Relaxed structures: Mn2Pt3Ni3

In Mn2Pt3Ni3, every Pt atom was replaced by Cu, Pd or Ir. Each began in the structure of Mn2Pt3Ni3, and the atoms and the lattice relaxed within its symmetry.

Mn2Cu3Ni3 (P4mm), held on the lattice of Mn2Pt3Ni3, spin-polarized, relaxed in PBEsol:
{"group": "P4mm", "cell": {"a": 3.755, "c": 7.236}, "sites": [["Cu", "1b", 0.5, 0.5, 0.0049], ["Cu", "2c", 0, 0.5, 0.7477], ["Mn", "1a", 0, 0, 0.0167], ["Mn", "1a", 0, 0, 0.4854], ["Ni", "1b", 0.5, 0.5, 0.495], ["Ni", "2c", 0, 0.5, 0.2514]]}
